Computed properties of AuCo5Sn6 (P-3m1)

This crystal was modelled from AuCu5Sn6 (P-3m1; itself made from SnCu by substitution) by replacing Cu by Co.

Structure relaxed by r2SCAN in the program VASP. Also run on that structure: TPSS (VASP). Relaxed separately: PBEsol (GPAW) and the machine-learned potential PET-OMat-S.

Computing times, on virtual CPUs of a shared Intel Xeon server
Method | k-points | One run
r2SCAN (VASP) | 8×8×2 | not given
PBEsol (GPAW) | 8×8×2 | 5.2 min on 8 CPUs
TPSS (VASP) | 8×8×2 | not given
PET-OMat-S | n/a | under 1 s on 1 CPU
One run is the wall time to compute the 12-atom cell from scratch, at fixed geometry with those k-points, plus any analysis of its bands, orbitals and charges, which differs between methods.

r2SCAN tends to overstate a metal's moments. The density of states is a broadened average over interpolated bands, and can be 20% or more from the value at the Fermi level itself. The spins were started parallel, and another order may lie lower.

The crystal is trigonal (P-3m1). Its primitive cell in extended XYZ format, in Å:
12
Lattice="4.0927 0 0 -2.0463 3.5444 0 0 0 14.8796" pbc="T T T"
Co 0 0 9.843
Co 0 0 12.188
Co 0 0 2.691
Co 0 0 5.037
Co 0 0 7.44
Sn 0 2.363 11.041
Sn 2.046 1.181 13.3
Sn 0 2.363 1.58
Sn 2.046 1.181 3.839
Sn 0 2.363 6.247
Sn 2.046 1.181 8.633
Au 0 0 0

Property | Method and value
Formation energy (eV/atom) | r2SCAN gives 0.027, PBEsol gives −0.112, PET-OMat-S gives −0.063
Spin moment per atom (μB) | r2SCAN gives 0.38, PBEsol gives 0.21, TPSS gives 0.30
Volume per atom (Å³) | r2SCAN gives 17.99, PBEsol gives 17.39, PET-OMat-S gives 18.24
Bulk modulus (GPa) | PET-OMat-S gives 99
Density of states within 0.4 eV of E_F (states/eV per atom) | r2SCAN gives 0.55, PBEsol gives 0.79, TPSS gives 0.68

It has no band gap in r2SCAN, and the states at the Fermi level are mainly Co d. LDA in the program VASP disagrees on the spin moment per atom, giving 0.00 μB. Local-orbital PBEsol in the program CP2K has no result, as it didn't converge within the allowed steps.

At 0 K, PET-OMat-S finds no imaginary vibration in a supercell of 48 atoms. In r2SCAN it is unstable against its elements.